DyEu4Tl2In (I4/mcm)

The starting structure is that of Dy5In3 (I4/mcm), with the Dy on one of its sites replaced by Eu, and the In on one of its sites replaced by Tl.

VASP relaxed the atoms and the lattice in PBE+U, with PBE PAW potentials (In_d, Eu, Dy_3, Tl_d), a 520 eV cutoff, Gaussian smearing of 0.1 eV, U = 6 eV on Eu f and 5×5×5 k-points along the computed cell's own vectors. The spins are collinear and spin–orbit coupling is left out, so no moment has an orbital part. An atom's moment is the part within a sphere round it, so the atoms' moments needn't add up to the cell's. In a test, a search of spin orders like the one below ended with antiparallel spins for three in four known antiferromagnets, and with parallel ones for seven in eight ferromagnets.

Computing times, on virtual CPUs of a shared Intel Xeon server
Method | k-points | Work | Runs | Total CPU time
PBE+U (VASP) | 5×5×5 | 1 cell of 16 atoms, relaxed | 6 | 84 h
A total includes any relaxation, mostly from another method's geometry, and further runs for band edges, spin states, other properties or references, whose cells and meshes can differ.

The 4f electrons of Dy are frozen in the core, as in Dy³⁺, so no computed moment includes theirs. By Hund's rules the free ion has 10 μB, from spin and orbit together, and a crystal's field can lower that. The PBE+U formation energy is against the pure elements, each relaxed by the same method, and has no fitted corrections. In a test on known compounds, such values lay typically 0.05 eV per atom from measured enthalpies, and over 0.18 in one case of ten. It doesn't show whether the crystal is stable against other compounds.

Property | Method and value
Net spin moment of the 16-atom cell, without the 4f electrons of Dy | PBE+U gives 61.11 μB
Formation energy | PBE+U gives −0.313 eV/atom
Volume | PBE+U gives 34.71 Å³ per atom

In PBE+U the state given has parallel spins, and no gap or one of under 0.1 eV. Its spins started with sizes of 7 μB on Eu. The crystal was first relaxed from a start with parallel spins, and two other patterns of signs were then tried at that geometry. The first state is the one given. The nearest other had antiparallel spins that don't cancel, with a net moment of 46.12 μB for this cell, and lay 10 meV per atom of Eu above it. So small a difference leaves the true order open. The relaxation kept the symmetry of the atoms and their starting spins. Any distortions of under 0.02 Å were then averaged out.

The crystal is tetragonal, I4/mcm (No. 140), with a = 13.172 Å, c = 6.402 Å. These and the sites are of the conventional cell, and the computed one has 16 atoms.

Element | Site | Position | Spin moment in PBE+U, without the 4f electrons of Dy (μB)
In | 4a | 0, 0, 1/4 | 0.10
Eu | 16k | 0.0867, 0.2186, 0 | 6.82
Dy | 4b | 0, 1/2, 1/4 | 0.12
Tl | 8h | 0.3486, 0.1514, 0 | 0.09